Relaxed structures: HfZrCN

One point defect at a time was put into HfZrCN: C-on-N antisite; Zr vacancy; O interstitial. The perfect cell has 28 atoms. Its lattice was held, and the atoms relaxed.

HfZrCN (R3m), relaxed in PBE (Quantum ESPRESSO):
{"group": "R3m", "cell": {"a": 3.271, "c": 16.044}, "sites": [["C", "3a", 0, 0, 0.2514], ["Hf", "3a", 0, 0, 0.999], ["N", "3a", 0, 0, 0.7484], ["Zr", "3a", 0, 0, 0.5013]]}

A neutral C-on-N antisite in HfZrCN (R3m), 28-atom cell, relaxed in PBE (Quantum ESPRESSO):
{"group": "R3", "cell": {"a": 8.654, "c": 16.044}, "sites": [["C", "3a", 0, 0, 0.1772], ["C", "3a", 0, 0, 0.6793], ["C", "9b", 0.0486, 0.81, 0.8442], ["C", "9b", 0.1433, 0.4281, 0.1771], ["Hf", "3a", 0, 0, 0.4297], ["Hf", "9b", 0.0478, 0.8096, 0.0963], ["Hf", "9b", 0.1437, 0.4288, 0.4289], ["N", "9b", 0.0466, 0.8102, 0.347], ["N", "9b", 0.1434, 0.4302, 0.6801], ["Zr", "3a", 0, 0, 0.9271], ["Zr", "9b", 0.0481, 0.8106, 0.5948], ["Zr", "9b", 0.143, 0.4284, 0.9273]]}

A neutral Zr vacancy in HfZrCN (R3m), 28-atom cell, relaxed in PBE (Quantum ESPRESSO):
{"group": "R3", "cell": {"a": 8.654, "c": 16.044}, "sites": [["C", "3a", 0, 0, 0.8905], ["C", "9b", 0.0505, 0.8005, 0.5563], ["C", "9b", 0.1412, 0.4295, 0.8921], ["Hf", "3a", 0, 0, 0.1435], ["Hf", "9b", 0.0487, 0.8151, 0.8061], ["Hf", "9b", 0.1476, 0.4335, 0.1469], ["N", "3a", 0, 0, 0.3971], ["N", "9b", 0.0435, 0.8063, 0.0599], ["N", "9b", 0.1311, 0.4143, 0.3983], ["Zr", "9b", 0.0503, 0.805, 0.3083], ["Zr", "9b", 0.1401, 0.4227, 0.6412]]}

A neutral O interstitial in HfZrCN (R3m), 28-atom cell, relaxed in PBE (Quantum ESPRESSO):
{"group": "R3", "cell": {"a": 8.654, "c": 16.044}, "sites": [["C", "3a", 0, 0, 0.735], ["C", "9b", 0.0493, 0.812, 0.4165], ["C", "9b", 0.1438, 0.4291, 0.7485], ["Hf", "3a", 0, 0, 0.0035], ["Hf", "9b", 0.0449, 0.8083, 0.6672], ["Hf", "9b", 0.1456, 0.4288, 0.0006], ["N", "3a", 0, 0, 0.2529], ["N", "9b", 0.0546, 0.7818, 0.9226], ["N", "9b", 0.1381, 0.427, 0.2492], ["O", "3a", 0, 0, 0.8769], ["Zr", "3a", 0, 0, 0.4988], ["Zr", "9b", 0.0484, 0.8103, 0.1665], ["Zr", "9b", 0.1415, 0.4264, 0.4982]]}
